Tetragonal EuMg3Zn2 from first principles

EuMg3Zn2 was built from SrCa3Zn2 (P4mm) by replacing Sr by Eu, then replacing Ca by Mg.

How was it computed?
rVV10: plane-wave DFT, gave the structure
HSE06+D3(BJ): hybrid DFT, relaxed for itself

Computing times, on virtual CPUs of a shared AMD EPYC server
Method | k-points | One run
rVV10 | 11×11×3 | 55 s on 1 CPU
r2SCAN+D3(BJ) | 11×11×3 | 61 s on 1 CPU
HSE06+D3(BJ) | 9×9×3 | 78 s on 8 CPUs
One run is the wall time to compute the 6-atom cell from scratch, at fixed geometry with those k-points, plus any analysis of its bands, orbitals and charges, which differs between methods.

rVV10: This metal's shear constants change too much with the k-mesh or smearing to give. rVV10: Without U the 4f levels lie too near the Fermi level. HSE06+D3(BJ): An open 4f shell can settle in one of several states, which need not be the lowest. HSE06+D3(BJ): In tests on layered crystals, this functional made a layer's own lattice about 1% too small, and put the layers about 3% too close. HSE06+D3(BJ) tends to make a metal's bands too wide and its moments too large, so a GGA is often nearer to measurement. Bulk EuMg3Zn2 was computed with parallel spins. At its relaxed geometry under rVV10, the lower of two antiparallel starts ends within 15 meV per magnetic atom, so the true order is left open. The geometry comes from the rVV10 functional, which tends to make lattice constants too large, by up to about 3%.

Where are the atoms?
Tetragonal, P4mm (No. 99), with a = 3.432 Å, c = 11.232 Å
Mg 1a (0, 0, 0.3059), 1b (1/2, 1/2, 0.4795), 1b (1/2, 1/2, 0.7616)
Zn 1a (0, 0, 0.6194), 1b (1/2, 1/2, 0.1709)
Eu 1a (0, 0, 0.9864)

What does the calculation predict?
Property | rVV10 | HSE06+D3(BJ)
Formation energy (eV/atom) | −0.121 | −0.087
Spin moment per atom (μB) | 1.17 | 1.22
Volume per atom (Å³) | 22.05 | 20.90
Bulk modulus (GPa) | 38 | n/a

It has no band gap in rVV10. It has none in HSE06+D3(BJ) either.

What is known of its stability?
At 0 K, rVV10 finds no imaginary vibration at the zone centre.